Relaxed structures: TaCrC2

Hydrostatic pressure was applied to TaCrC2. The atoms and the lattice relaxed at each pressure.

TaCrC2 (P-6m2), at 5 GPa, relaxed in PBE (Quantum ESPRESSO):
{"group": "P-6m2", "cell": {"a": 3.551, "c": 4.199}, "sites": [["C", "1c", "1/3", "2/3", 0], ["C", "1f", "2/3", "1/3", 0.5], ["Cr", "1e", "2/3", "1/3", 0], ["Ta", "1d", "1/3", "2/3", 0.5]]}

TaCrC2 (P-6m2), at 10 GPa, relaxed in PBE (Quantum ESPRESSO):
{"group": "P-6m2", "cell": {"a": 3.527, "c": 4.179}, "sites": [["C", "1c", "1/3", "2/3", 0], ["C", "1f", "2/3", "1/3", 0.5], ["Cr", "1e", "2/3", "1/3", 0], ["Ta", "1d", "1/3", "2/3", 0.5]]}

TaCrC2 (P-6m2), at 20 GPa, relaxed in PBE (Quantum ESPRESSO):
{"group": "P-6m2", "cell": {"a": 3.485, "c": 4.141}, "sites": [["C", "1c", "1/3", "2/3", 0], ["C", "1f", "2/3", "1/3", 0.5], ["Cr", "1e", "2/3", "1/3", 0], ["Ta", "1d", "1/3", "2/3", 0.5]]}
